Monoclinic Ga2Hf2O7 from first principles

This crystal was modelled from In2Hf2O7 (C2/m; itself made from In2Ge2O7 by substitution) by replacing In by Ga.

Method
We optimised the atoms and lattice with plane-wave HSE06 in our DFT code, keeping the symmetry. For comparison we relaxed it with r2SCAN (our DFT code) and the machine-learned potential SevenNet-l3i5.

Computing times, on virtual CPUs of a shared AMD EPYC server
Method | k-points | One run
HSE06 (our DFT code) | 5×5×4 | 83 s on 2 CPUs
HSE06 (VASP) | 3×3×3 | not given
r2SCAN (our DFT code) | 5×5×4 | 42 s on 1 CPU
SCAN (VASP) | 5×5×4 | not given
TASK (VASP) | 5×5×4 | not given
DD-r2SCANH (our DFT code) | 3×3×3 | 56 s on 1 CPU
G0W0@r2SCAN (VASP) | 2×2×2 | not given
evGW@r2SCAN (VASP) | 2×2×2 | not given
G0W0+BSE (VASP) | 4×4×4 | not given
SevenNet-l3i5 | n/a | under 1 s on 1 CPU
One run is the wall time to compute the 11-atom cell from scratch, at fixed geometry with those k-points, plus any analysis of its bands, orbitals and charges, which differs between methods. One run of DD-r2SCANH (our DFT code) leaves out the run for its permittivity. Semilocal runs correct the energies, forces and stresses of HSE06 (VASP) for a coarse k-mesh, and a single run's time leaves them out. The time of a method with +BSE in its name includes its semilocal bands and screening, but not the run whose gap it borrows.

The cell's proportions changed by 41% as it relaxed. A machine-learned potential finds that this structure, once disturbed, distorts and gains at least 176 meV per atom.

Structure
The crystal is monoclinic (C2/m). Its primitive cell in POSCAR format:
Ga2Hf2O7
1.0
3.7645 -3.6042 -0.042
3.7645 3.6042 -0.042
-1.2929 0 5.0868
O Ga Hf
7 2 2
Direct
0.4323 0.9709 0.2411
0.0291 0.5677 0.7589
0.5677 0.0291 0.7589
0.9709 0.4323 0.2411
0 0 0.5
0.524 0.524 0.758
0.476 0.476 0.242
0.3059 0.6941 0
0.6941 0.3059 0
0.7437 0.7437 0.5276
0.2563 0.2563 0.4724

Properties
Method | Band gap (eV) | Formation energy (eV/atom) | Volume per atom (Å³) | Harmonic-mean electron mass (m_e)
HSE06 | 4.55 | −2.648 | 12.51 | n/a
r2SCAN | 3.32 | −2.784 | 12.40 | 0.434
SevenNet-l3i5 | n/a | −2.567 | 12.74 | n/a

In HSE06 the gap is direct; the valence edge is mainly O p. evGW@r2SCAN tends to overestimate gaps. The self-consistent evGW@r2SCAN in the program VASP gives a band gap of 5.05 eV. Excitons were added by the Bethe-Salpeter equation (G0W0+BSE, in VASP), on PBEsol bands moved rigidly to the gap of G0W0@r2SCAN. The equation's k-mesh and limited bands can put its refractive index 5% off, or 10% near the absorption edge. Too narrow a borrowed gap puts the excitons too low by as much, and an index too high. In G0W0+BSE, the mean refractive index at 589 nm is 2.13.

Stability
At 0 K, PBEsol in the program VASP finds it unstable, with imaginary vibration at the zone centre (down to 88i cm⁻¹).